Relaxed structures: Zn4S3O

In Zn4S3O, every S atom was replaced by Se or Te. Each began in the structure of Zn4S3O, and the atoms and the lattice relaxed within its symmetry.

Zn4Se3O (P-43m), relaxed in PBE (VASP):
{"group": "P-43m", "cell": {"a": 5.459}, "sites": [["O", "1a", 0, 0, 0], ["Se", "3c", 0, 0.5, 0.5], ["Zn", "4e", 0.2214, 0.2214, 0.2214]]}

Zn4Te3O (P-43m), relaxed in PBE (VASP):
{"group": "P-43m", "cell": {"a": 5.794}, "sites": [["O", "1a", 0, 0, 0], ["Te", "3c", 0, 0.5, 0.5], ["Zn", "4e", 0.2105, 0.2105, 0.2105]]}

Zn4Se3O (P-43m), held on the lattice of Zn4S3O, relaxed in PBE (VASP):
{"group": "P-43m", "cell": {"a": 5.241}, "sites": [["O", "1a", 0, 0, 0], ["Se", "3c", 0, 0.5, 0.5], ["Zn", "4e", 0.2207, 0.2207, 0.2207]]}
